Relaxed structures: LiNiO2

Films of LiNiO2 with (001) faces were cut to different thicknesses. Each has the bulk's composition, and bare surfaces. The in-plane lattice was held at the bulk's, and all atoms relaxed.

The (001) surface of LiNiO2 (I41/amd), 6.3 Å film, relaxed in PBE (Quantum ESPRESSO):
12
Lattice="4.0085 0 0 0 4.0085 0 0 0 17.5603" pbc="T T F"
O 0 0 6.441
Li 2.004 0 6.534
Ni 0 2.004 6.713
O 2.004 2.004 6.883
O 0 2.004 8.6
Li 0 0 8.78
Ni 2.004 2.004 8.78
O 2.004 0 8.96
O 2.004 2.004 10.678
Ni 2.004 0 10.847
Li 0 2.004 11.027
O 0 0 11.119
